Relaxed structures: LuBiAl2O6

In LuBiAl2O6, every Al atom was replaced by Sc or Ga. Each began in the structure of LuBiAl2O6, and the atoms and the lattice relaxed within its symmetry.

LuBiSc2O6 (P4/mmm), unstable to distortion according to a learned potential, relaxed in PBEsol (VASP):
{"group": "P4/mmm", "cell": {"a": 3.991, "c": 7.997}, "sites": [["Bi", "1d", 0.5, 0.5, 0.5], ["Lu", "1c", 0.5, 0.5, 0], ["O", "1a", 0, 0, 0], ["O", "1b", 0, 0, 0.5], ["O", "4i", 0, 0.5, 0.2335], ["Sc", "2g", 0, 0, 0.2462]]}

LuBiGa2O6 (P4/mmm), held on the lattice of LuBiAl2O6, relaxed in PBEsol (VASP):
{"group": "P4/mmm", "cell": {"a": 3.705, "c": 7.421}, "sites": [["Bi", "1d", 0.5, 0.5, 0.5], ["Ga", "2g", 0, 0, 0.2476], ["Lu", "1c", 0.5, 0.5, 0], ["O", "1a", 0, 0, 0], ["O", "1b", 0, 0, 0.5], ["O", "4i", 0, 0.5, 0.2407]]}
